Crystal record: MoCrGe2S2 (P2/m)

MoCrGe2S2 was derived from MoCrC2Te2 (P2/m; itself made from CrSb2 by substitution) by replacing Te by S, then replacing C by Ge.

PBEsol: plane-wave DFT (our DFT code), gave the structure
r2SCAN: meta-GGA DFT (GPAW), at the PBEsol geometry
LDA: plane-wave DFT (GPAW), at the PBEsol geometry

Computing times, on virtual CPUs of a shared Intel Xeon (Granite Rapids) server
Method | k-points | One run
PBEsol (our DFT code) | 8×11×6 | not given
LDA (GPAW) | 8×11×6 | 7.7 min on 4 CPUs
r2SCAN (GPAW) | 8×11×6 | 9.8 min on 8 CPUs
One run is the wall time to compute the 6-atom cell from scratch, at fixed geometry with those k-points, plus any analysis of its bands, orbitals and charges, which differs between methods.

The cell's proportions changed by 53% as it relaxed. The density of states is a broadened average over interpolated bands, and can be 20% or more from the value at the Fermi level itself. The formation energy's elemental references include the S8 molecule. Bulk MoCrGe2S2 was computed with parallel spins. At its relaxed geometry under PBEsol, the lower of two antiparallel starts ends about 20 meV per magnetic atom lower, so the moment, gap and stability given are not the ground state's.

Method | Formation energy (eV/atom) | Spin moment per atom (μB) | Volume per atom (Å³) | Density of states at E_F (states/eV per atom)
PBEsol | −0.161 | 0.16 | 17.09 | 0.60
r2SCAN | n/a | 0.25 | n/a | 0.57
LDA | n/a | 0.13 | n/a | 0.68

It has no band gap in PBEsol. The hybrid HSE06 in our DFT code has no result, as its electronic state failed the program's own checks. The machine-learned potential MACE-MPA-0 has no result, as it relaxes the crystal to another structure.

The crystal is monoclinic (P2/m). Its primitive cell in extended XYZ format, in Å:
6
Lattice="6.0264 0 0.3936 0 2.8367 0 0.4848 0 6.0301" pbc="T T T"
Ge 5.24 0 4.187
Ge 1.271 0 2.237
Cr 0 0 0
Mo 3.256 1.418 3.212
S 4.594 1.418 1.311
S 1.917 1.418 5.112